Relaxed structures: NaCdSb

Biaxial strain was applied to NaCdSb in the (001) plane. Positive strain is tensile. Indices refer to the conventional cell of the ordered crystal (Pnma). The atoms and the rest of the lattice relaxed, so that the only stress is the imposed one.

NaCdSb (Pnma), relaxed in PBEsol (VASP):
{"group": "Pnma", "cell": {"a": 7.928, "b": 4.735, "c": 8.422}, "sites": [["Cd", "4c", 0.1519, 0.25, 0.5789], ["Na", "4c", 0.0116, 0.25, 0.1814], ["Sb", "4c", 0.2206, 0.75, 0.3967]]}

NaCdSb (Pnma), -0.8% biaxial strain in the (001) plane, relaxed in PBEsol (VASP):
{"group": "Pnma", "cell": {"a": 7.864, "b": 4.697, "c": 8.48}, "sites": [["Cd", "4c", 0.1512, 0.25, 0.5773], ["Na", "4c", 0.0138, 0.25, 0.1808], ["Sb", "4c", 0.2229, 0.75, 0.3945]]}

NaCdSb (Pnma), +0.8% biaxial strain in the (001) plane, relaxed in PBEsol (VASP):
{"group": "Pnma", "cell": {"a": 7.991, "b": 4.773, "c": 8.366}, "sites": [["Cd", "4c", 0.1525, 0.25, 0.5806], ["Na", "4c", 0.0097, 0.25, 0.182], ["Sb", "4c", 0.2183, 0.75, 0.399]]}

NaCdSb (Pnma), +1.6% biaxial strain in the (001) plane, relaxed in PBEsol (VASP):
{"group": "Pnma", "cell": {"a": 8.054, "b": 4.811, "c": 8.311}, "sites": [["Cd", "4c", 0.1529, 0.25, 0.582], ["Na", "4c", 0.0084, 0.25, 0.1826], ["Sb", "4c", 0.2161, 0.75, 0.401]]}

NaCdSb (Pnma), +1.6% biaxial strain in the (001) plane, relaxed in r2SCAN (GPAW):
{"group": "Pnma", "cell": {"a": 8.108, "b": 4.821, "c": 8.391}, "sites": [["Cd", "4c", 0.1517, 0.25, 0.581], ["Na", "4c", 0.011, 0.25, 0.1821], ["Sb", "4c", 0.2184, 0.75, 0.3998]]}

NaCdSb (Pnma), +1.6% biaxial strain in the (001) plane, other dimensions held, relaxed in PBEsol (VASP):
{"group": "Pnma", "cell": {"a": 8.054, "b": 4.811, "c": 8.422}, "sites": [["Cd", "4c", 0.1533, 0.25, 0.5818], ["Na", "4c", 0.0101, 0.25, 0.182], ["Sb", "4c", 0.216, 0.75, 0.3996]]}
